Relaxed structures: TiSn3S7Te

In TiSn3S7Te, every Ti atom was replaced by V, Zr or Mo. Each began in the structure of TiSn3S7Te, and the atoms and the lattice relaxed within its symmetry.

TiSn3S7Te (P3m1), relaxed in r2SCAN+rVV10 (VASP):
{"group": "P3m1", "cell": {"a": 3.653, "c": 24.201}, "sites": [["S", "1a", 0, 0, 0.1138], ["S", "1a", 0, 0, 0.6367], ["S", "1b", "1/3", "2/3", 0.8697], ["S", "1c", "2/3", "1/3", 0.2374], ["S", "1c", "2/3", "1/3", 0.5152], ["S", "1c", "2/3", "1/3", 0.7617], ["S", "1c", "2/3", "1/3", 0.9925], ["Sn", "1a", 0, 0, 0.2979], ["Sn", "1b", "1/3", "2/3", 0.053], ["Sn", "1b", "1/3", "2/3", 0.5765], ["Te", "1b", "1/3", "2/3", 0.3796], ["Ti", "1a", 0, 0, 0.8159]]}

TiSn3S7Te (P3m1), relaxed in rev-vdW-DF2 (VASP):
{"group": "P3m1", "cell": {"a": 3.633, "c": 24.274}, "sites": [["S", "1a", 0, 0, 0.1132], ["S", "1a", 0, 0, 0.6405], ["S", "1b", "1/3", "2/3", 0.8706], ["S", "1c", "2/3", "1/3", 0.2321], ["S", "1c", "2/3", "1/3", 0.5164], ["S", "1c", "2/3", "1/3", 0.7616], ["S", "1c", "2/3", "1/3", 0.9894], ["Sn", "1a", 0, 0, 0.294], ["Sn", "1b", "1/3", "2/3", 0.0511], ["Sn", "1b", "1/3", "2/3", 0.579], ["Te", "1b", "1/3", "2/3", 0.3858], ["Ti", "1a", 0, 0, 0.8164]]}

TiSn3S7Te (P3m1), relaxed in vdW-DF3-opt2 (Quantum ESPRESSO):
{"group": "P3m1", "cell": {"a": 3.648, "c": 23.975}, "sites": [["S", "1a", 0, 0, 0.1149], ["S", "1a", 0, 0, 0.64], ["S", "1b", "1/3", "2/3", 0.8712], ["S", "1c", "2/3", "1/3", 0.233], ["S", "1c", "2/3", "1/3", 0.5151], ["S", "1c", "2/3", "1/3", 0.7616], ["S", "1c", "2/3", "1/3", 0.9902], ["Sn", "1a", 0, 0, 0.2951], ["Sn", "1b", "1/3", "2/3", 0.0524], ["Sn", "1b", "1/3", "2/3", 0.5782], ["Te", "1b", "1/3", "2/3", 0.3817], ["Ti", "1a", 0, 0, 0.8166]]}

VSn3S7Te (P3m1), spin-polarized, unstable to distortion according to a learned potential, relaxed in rev-vdW-DF2 (VASP):
{"group": "P3m1", "cell": {"a": 3.611, "c": 24.109}, "sites": [["S", "1a", 0, 0, 0.1114], ["S", "1a", 0, 0, 0.6435], ["S", "1b", "1/3", "2/3", 0.8689], ["S", "1c", "2/3", "1/3", 0.2316], ["S", "1c", "2/3", "1/3", 0.5179], ["S", "1c", "2/3", "1/3", 0.763], ["S", "1c", "2/3", "1/3", 0.9861], ["Sn", "1a", 0, 0, 0.2941], ["Sn", "1b", "1/3", "2/3", 0.0486], ["Sn", "1b", "1/3", "2/3", 0.5814], ["Te", "1b", "1/3", "2/3", 0.3871], ["V", "1a", 0, 0, 0.8163]]}

ZrSn3S7Te (P3m1), relaxed in r2SCAN+rVV10 (VASP):
{"group": "P3m1", "cell": {"a": 3.712, "c": 24.311}, "sites": [["S", "1a", 0, 0, 0.1166], ["S", "1a", 0, 0, 0.6317], ["S", "1b", "1/3", "2/3", 0.8744], ["S", "1c", "2/3", "1/3", 0.2387], ["S", "1c", "2/3", "1/3", 0.5123], ["S", "1c", "2/3", "1/3", 0.7571], ["S", "1c", "2/3", "1/3", 0.9975], ["Sn", "1a", 0, 0, 0.2983], ["Sn", "1b", "1/3", "2/3", 0.057], ["Sn", "1b", "1/3", "2/3", 0.5724], ["Te", "1b", "1/3", "2/3", 0.378], ["Zr", "1a", 0, 0, 0.8159]]}

ZrSn3S7Te (P3m1), relaxed in rev-vdW-DF2 (VASP):
{"group": "P3m1", "cell": {"a": 3.712, "c": 24.162}, "sites": [["S", "1a", 0, 0, 0.1181], ["S", "1a", 0, 0, 0.6341], ["S", "1b", "1/3", "2/3", 0.8756], ["S", "1c", "2/3", "1/3", 0.2349], ["S", "1c", "2/3", "1/3", 0.5116], ["S", "1c", "2/3", "1/3", 0.7569], ["S", "1c", "2/3", "1/3", 0.996], ["Sn", "1a", 0, 0, 0.2958], ["Sn", "1b", "1/3", "2/3", 0.0569], ["Sn", "1b", "1/3", "2/3", 0.5734], ["Te", "1b", "1/3", "2/3", 0.3804], ["Zr", "1a", 0, 0, 0.8163]]}

MoSn3S7Te (P3m1), unstable to distortion according to a learned potential, relaxed in r2SCAN+rVV10 (VASP) (doubtful: two programs disagree under rev-vdW-DF2):
{"group": "P3m1", "cell": {"a": 3.612, "c": 24.27}, "sites": [["Mo", "1a", 0, 0, 0.8159], ["S", "1a", 0, 0, 0.1129], ["S", "1a", 0, 0, 0.6387], ["S", "1b", "1/3", "2/3", 0.8717], ["S", "1c", "2/3", "1/3", 0.2365], ["S", "1c", "2/3", "1/3", 0.5163], ["S", "1c", "2/3", "1/3", 0.7598], ["S", "1c", "2/3", "1/3", 0.9907], ["Sn", "1a", 0, 0, 0.2973], ["Sn", "1b", "1/3", "2/3", 0.0516], ["Sn", "1b", "1/3", "2/3", 0.5781], ["Te", "1b", "1/3", "2/3", 0.3806]]}

MoSn3S7Te (P3m1), unstable to distortion according to a learned potential, relaxed in rev-vdW-DF2 (VASP) (doubtful: two programs disagree under rev-vdW-DF2):
{"group": "P3m1", "cell": {"a": 3.594, "c": 24.326}, "sites": [["Mo", "1a", 0, 0, 0.8164], ["S", "1a", 0, 0, 0.1123], ["S", "1a", 0, 0, 0.6419], ["S", "1b", "1/3", "2/3", 0.8728], ["S", "1c", "2/3", "1/3", 0.2316], ["S", "1c", "2/3", "1/3", 0.517], ["S", "1c", "2/3", "1/3", 0.7597], ["S", "1c", "2/3", "1/3", 0.9876], ["Sn", "1a", 0, 0, 0.294], ["Sn", "1b", "1/3", "2/3", 0.0499], ["Sn", "1b", "1/3", "2/3", 0.58], ["Te", "1b", "1/3", "2/3", 0.3868]]}

MoSn3S7Te (P3m1), unstable to distortion according to a learned potential, relaxed in vdW-DF3-opt2 (Quantum ESPRESSO):
{"group": "P3m1", "cell": {"a": 3.59, "c": 24.244}, "sites": [["Mo", "1a", 0, 0, 0.8166], ["S", "1a", 0, 0, 0.1122], ["S", "1a", 0, 0, 0.6425], ["S", "1b", "1/3", "2/3", 0.8732], ["S", "1c", "2/3", "1/3", 0.2312], ["S", "1c", "2/3", "1/3", 0.5174], ["S", "1c", "2/3", "1/3", 0.7597], ["S", "1c", "2/3", "1/3", 0.9874], ["Sn", "1a", 0, 0, 0.2936], ["Sn", "1b", "1/3", "2/3", 0.0498], ["Sn", "1b", "1/3", "2/3", 0.5804], ["Te", "1b", "1/3", "2/3", 0.386]]}

ZrSn3S7Te (P3m1), held on the lattice of TiSn3S7Te, relaxed in r2SCAN+rVV10 (VASP):
{"group": "P3m1", "cell": {"a": 3.653, "c": 24.207}, "sites": [["S", "1a", 0, 0, 0.1174], ["S", "1a", 0, 0, 0.6329], ["S", "1b", "1/3", "2/3", 0.8758], ["S", "1c", "2/3", "1/3", 0.2376], ["S", "1c", "2/3", "1/3", 0.5115], ["S", "1c", "2/3", "1/3", 0.7558], ["S", "1c", "2/3", "1/3", 0.9963], ["Sn", "1a", 0, 0, 0.298], ["Sn", "1b", "1/3", "2/3", 0.0568], ["Sn", "1b", "1/3", "2/3", 0.5727], ["Te", "1b", "1/3", "2/3", 0.3794], ["Zr", "1a", 0, 0, 0.8159]]}

ZrSn3S7Te (P3m1), held on the lattice of TiSn3S7Te, relaxed in rev-vdW-DF2 (VASP):
{"group": "P3m1", "cell": {"a": 3.633, "c": 24.271}, "sites": [["S", "1a", 0, 0, 0.117], ["S", "1a", 0, 0, 0.6365], ["S", "1b", "1/3", "2/3", 0.8767], ["S", "1c", "2/3", "1/3", 0.2323], ["S", "1c", "2/3", "1/3", 0.5126], ["S", "1c", "2/3", "1/3", 0.7556], ["S", "1c", "2/3", "1/3", 0.9934], ["Sn", "1a", 0, 0, 0.2941], ["Sn", "1b", "1/3", "2/3", 0.0551], ["Sn", "1b", "1/3", "2/3", 0.5751], ["Te", "1b", "1/3", "2/3", 0.3853], ["Zr", "1a", 0, 0, 0.8163]]}
